Relaxed structures: Mg2Zn3O5

In Mg2Zn3O5, every Zn atom was replaced by Cd or Hg. Each began in the structure of Mg2Zn3O5, and the atoms and the lattice relaxed within its symmetry.

Mg2Cd3O5 (I4/mmm), relaxed in r2SCAN (VASP):
{"group": "I4/mmm", "cell": {"a": 3.238, "c": 22.727}, "sites": [["Cd", "2b", 0, 0, 0.5], ["Cd", "4e", 0, 0, 0.3009], ["Mg", "4e", 0, 0, 0.0978], ["O", "2a", 0, 0, 0], ["O", "4e", 0, 0, 0.1927], ["O", "4e", 0, 0, 0.401]]}

Mg2Cd3O5 (I4/mmm), relaxed in PBEsol (VASP):
{"group": "I4/mmm", "cell": {"a": 3.232, "c": 22.697}, "sites": [["Cd", "2b", 0, 0, 0.5], ["Cd", "4e", 0, 0, 0.3007], ["Mg", "4e", 0, 0, 0.0978], ["O", "2a", 0, 0, 0], ["O", "4e", 0, 0, 0.193], ["O", "4e", 0, 0, 0.401]]}

Mg2Hg3O5 (I4/mmm), unstable to distortion according to a learned potential, relaxed in PBEsol (VASP):
{"group": "I4/mmm", "cell": {"a": 3.287, "c": 23.606}, "sites": [["Hg", "2b", 0, 0, 0.5], ["Hg", "4e", 0, 0, 0.3019], ["Mg", "4e", 0, 0, 0.0958], ["O", "2a", 0, 0, 0], ["O", "4e", 0, 0, 0.186], ["O", "4e", 0, 0, 0.4037]]}

Mg2Cd3O5 (I4/mmm), held on the lattice of Mg2Zn3O5, relaxed in r2SCAN (VASP):
{"group": "I4/mmm", "cell": {"a": 3.005, "c": 21.215}, "sites": [["Cd", "2b", 0, 0, 0.5], ["Cd", "4e", 0, 0, 0.2984], ["Mg", "4e", 0, 0, 0.0969], ["O", "2a", 0, 0, 0], ["O", "4e", 0, 0, 0.1903], ["O", "4e", 0, 0, 0.4001]]}

Mg2Cd3O5 (I4/mmm), held on the lattice of Mg2Zn3O5, relaxed in PBEsol (VASP):
{"group": "I4/mmm", "cell": {"a": 3.009, "c": 21.218}, "sites": [["Cd", "2b", 0, 0, 0.5], ["Cd", "4e", 0, 0, 0.2983], ["Mg", "4e", 0, 0, 0.097], ["O", "2a", 0, 0, 0], ["O", "4e", 0, 0, 0.1905], ["O", "4e", 0, 0, 0.4]]}
